Relaxed structures: AlGa

Hydrostatic pressure was applied to AlGa. The atoms and the lattice relaxed at each pressure.

AlGa (P4/mmm), relaxed in PBE (GPAW):
{"group": "P4/mmm", "cell": {"a": 2.976, "c": 3.963}, "sites": [["Al", "1d", 0.5, 0.5, 0.5], ["Ga", "1a", 0, 0, 0]]}

AlGa (P4/mmm), relaxed in rVV10 (VASP):
{"group": "P4/mmm", "cell": {"a": 2.987, "c": 3.966}, "sites": [["Al", "1d", 0.5, 0.5, 0.5], ["Ga", "1a", 0, 0, 0]]}

AlGa (P4/mmm), relaxed in LDA (CP2K):
{"group": "P4/mmm", "cell": {"a": 2.904, "c": 3.857}, "sites": [["Al", "1d", 0.5, 0.5, 0.5], ["Ga", "1a", 0, 0, 0]]}

AlGa (P4/mmm), at 2 GPa, relaxed in PBE (GPAW):
{"group": "P4/mmm", "cell": {"a": 2.948, "c": 3.923}, "sites": [["Al", "1d", 0.5, 0.5, 0.5], ["Ga", "1a", 0, 0, 0]]}

AlGa (P4/mmm), at 2 GPa, relaxed in rVV10 (VASP):
{"group": "P4/mmm", "cell": {"a": 2.954, "c": 3.926}, "sites": [["Al", "1d", 0.5, 0.5, 0.5], ["Ga", "1a", 0, 0, 0]]}

AlGa (P4/mmm), at 2 GPa, relaxed in LDA (CP2K):
{"group": "P4/mmm", "cell": {"a": 2.878, "c": 3.827}, "sites": [["Al", "1d", 0.5, 0.5, 0.5], ["Ga", "1a", 0, 0, 0]]}

AlGa (P4/mmm), at 4 GPa, relaxed in PBE (GPAW):
{"group": "P4/mmm", "cell": {"a": 2.921, "c": 3.893}, "sites": [["Al", "1d", 0.5, 0.5, 0.5], ["Ga", "1a", 0, 0, 0]]}

AlGa (P4/mmm), at 4 GPa, relaxed in rVV10 (VASP):
{"group": "P4/mmm", "cell": {"a": 2.926, "c": 3.892}, "sites": [["Al", "1d", 0.5, 0.5, 0.5], ["Ga", "1a", 0, 0, 0]]}

AlGa (P4/mmm), at 4 GPa, relaxed in LDA (CP2K):
{"group": "P4/mmm", "cell": {"a": 2.854, "c": 3.799}, "sites": [["Al", "1d", 0.5, 0.5, 0.5], ["Ga", "1a", 0, 0, 0]]}

AlGa (P4/mmm), at 6 GPa, relaxed in PBE (GPAW):
{"group": "P4/mmm", "cell": {"a": 2.898, "c": 3.866}, "sites": [["Al", "1d", 0.5, 0.5, 0.5], ["Ga", "1a", 0, 0, 0]]}

AlGa (P4/mmm), at 6 GPa, relaxed in rVV10 (VASP):
{"group": "P4/mmm", "cell": {"a": 2.901, "c": 3.861}, "sites": [["Al", "1d", 0.5, 0.5, 0.5], ["Ga", "1a", 0, 0, 0]]}

AlGa (P4/mmm), at 6 GPa, relaxed in LDA (CP2K):
{"group": "P4/mmm", "cell": {"a": 2.833, "c": 3.774}, "sites": [["Al", "1d", 0.5, 0.5, 0.5], ["Ga", "1a", 0, 0, 0]]}

AlGa (P4/mmm), at 8 GPa, relaxed in PBE (GPAW):
{"group": "P4/mmm", "cell": {"a": 2.877, "c": 3.841}, "sites": [["Al", "1d", 0.5, 0.5, 0.5], ["Ga", "1a", 0, 0, 0]]}

AlGa (P4/mmm), at 8 GPa, relaxed in rVV10 (VASP):
{"group": "P4/mmm", "cell": {"a": 2.879, "c": 3.834}, "sites": [["Al", "1d", 0.5, 0.5, 0.5], ["Ga", "1a", 0, 0, 0]]}

AlGa (P4/mmm), at 8 GPa, relaxed in r2SCAN (VASP):
{"group": "P4/mmm", "cell": {"a": 2.826, "c": 3.788}, "sites": [["Al", "1d", 0.5, 0.5, 0.5], ["Ga", "1a", 0, 0, 0]]}

AlGa (P4/mmm), at 8 GPa, relaxed in LDA (CP2K):
{"group": "P4/mmm", "cell": {"a": 2.815, "c": 3.751}, "sites": [["Al", "1d", 0.5, 0.5, 0.5], ["Ga", "1a", 0, 0, 0]]}
